Computed properties of Ba2LaFeO6 (Fm-3m)

Ba2LaFeO6 was modelled from Sr2LaFeO6 (R-3; itself made from Ba2LaRuO6 by substitution) by replacing Sr by Ba.

How was it computed?
The geometry is from PBE (Quantum ESPRESSO, 40 Ry cutoff) under symmetry constraints. Single-point runs followed with PW91+U (VASP; U = 4 eV on Fe d). Values from the machine-learned potential PET-OMat-S follow a separate relaxation.

Computing times, on virtual CPUs of a shared server
Method | k-points | One run
PBE (Quantum ESPRESSO) | 5×5×5 | 3.8 min on 2 CPUs
PW91+U (VASP) | 5×5×5 | not given
MS2 (VASP) | 5×5×5 | not given
PET-OMat-S | n/a | under 1 s on 1 CPU
One run is the wall time to compute the 10-atom cell from scratch, at fixed geometry with those k-points, plus any analysis of its bands, orbitals and charges, which differs between methods.

The spins were started parallel, and another order may lie lower.

Where are the atoms?
data_Ba2LaFeO6
_symmetry_space_group_name_H-M 'Fm-3m'
_symmetry_Int_Tables_number 225
_cell_length_a 8.461
_cell_length_b 8.461
_cell_length_c 8.461
_cell_angle_alpha 90
_cell_angle_beta 90
_cell_angle_gamma 90
loop_
_atom_site_label
_atom_site_fract_x
_atom_site_fract_y
_atom_site_fract_z
O1 0 0 0.2772
Fe1 0 0 0.5
Ba1 0.25 0.25 0.25
La1 0 0 0

La has 6 O at 2.35 Å; Fe has 6 O at 1.89 Å.

What is known of its stability?
At 0 K, PET-OMat-S finds no imaginary vibration in a supercell of 80 atoms.

What does the calculation predict?
Property | Method and value
Band gap (eV) | PBE gives 0.54, PW91+U gives 0.68
Formation energy (eV/atom) | PBE gives −2.399
Spin moment per atom (μB) | PBE gives 0.30, PW91+U gives 0.30
Volume per atom (Å³) | PBE gives 15.14, PET-OMat-S gives 15.34
Bulk modulus (GPa) | PET-OMat-S gives 100
Harmonic-mean electron mass (m_e) | PBE gives 1.047

In PBE the valence edge is mainly O p; the conduction edge is mainly Fe d. In VASP, PBE gives a band gap of 0.42 eV.